Relaxed structures: ZrO2

Films of ZrO2 with (010) faces were cut to different thicknesses. Each has the bulk's composition, and bare surfaces. The in-plane lattice was held at the bulk's, and all atoms relaxed.

ZrO2 (Pnma), relaxed in PBEsol (GPAW):
{"group": "Pnma", "cell": {"a": 6.463, "b": 3.997, "c": 9.652}, "sites": [["O", "4c", 0.0018, 0.25, 0.4185], ["O", "4c", 0.2472, 0.25, 0.7509], ["Zr", "4c", 0.0018, 0.75, 0.3617]]}

The (010) surface of ZrO2 (Pnma), 4.0 Å film, relaxed in PBEsol (GPAW):
12
Lattice="9.6539 0 0 0 6.4626 0 0 0 15.003" pbc="T T F"
O 9.185 3.227 6.301
O 5.295 6.458 6.301
O 2.431 1.644 6.651
O 2.396 4.875 6.651
Zr 3.446 0.017 6.974
Zr 1.381 3.248 6.974
Zr 8.273 3.215 8.029
Zr 6.208 6.446 8.029
O 7.258 1.588 8.352
O 7.223 4.819 8.352
O 4.359 0.005 8.702
O 0.468 3.236 8.702

The (010) surface of ZrO2 (Pnma), 6.0 Å film, relaxed in PBEsol (GPAW):
18
Lattice="9.6539 0 0 0 6.4626 0 0 0 17.0059" pbc="T T F"
O 2.225 1.434 5.866
O 2.601 4.666 5.866
Zr 1.754 3.124 6.702
Zr 3.073 6.355 6.702
O 4.99 0.138 6.957
O 9.491 3.369 6.957
Zr 6.172 0.267 8.503
O 7.103 1.976 8.503
O 2.503 2.937 8.503
Zr 8.309 3.498 8.503
O 7.378 5.207 8.503
O 2.324 6.168 8.503
O 4.99 0.138 10.049
O 9.491 3.369 10.049
Zr 1.754 3.124 10.304
Zr 3.073 6.355 10.304
O 2.225 1.434 11.14
O 2.601 4.666 11.14

The (010) surface of ZrO2 (Pnma), 8.0 Å film, relaxed in PBEsol (GPAW):
24
Lattice="9.6539 0 0 0 6.4626 0 0 0 19.0089" pbc="T T F"
O 2.418 1.625 6.295
O 2.408 4.857 6.295
O 5.326 -0.001 6.46
O 9.155 3.231 6.46
Zr 3.415 0.006 6.739
Zr 1.412 3.238 6.739
O 7.241 1.614 8.292
Zr 8.342 3.23 8.289
O 7.24 4.845 8.292
Zr 6.139 6.461 8.289
O 3.923 0.005 8.639
O 0.903 3.236 8.639
O 8.75 3.227 10.369
O 5.73 6.458 10.369
Zr 3.515 0.001 10.719
O 2.414 1.618 10.717
Zr 1.312 3.233 10.719
O 2.413 4.849 10.717
Zr 8.242 3.225 12.27
Zr 6.239 6.456 12.27
O 4.328 0.001 12.549
O 0.499 3.232 12.549
O 7.245 1.606 12.714
O 7.235 4.837 12.714
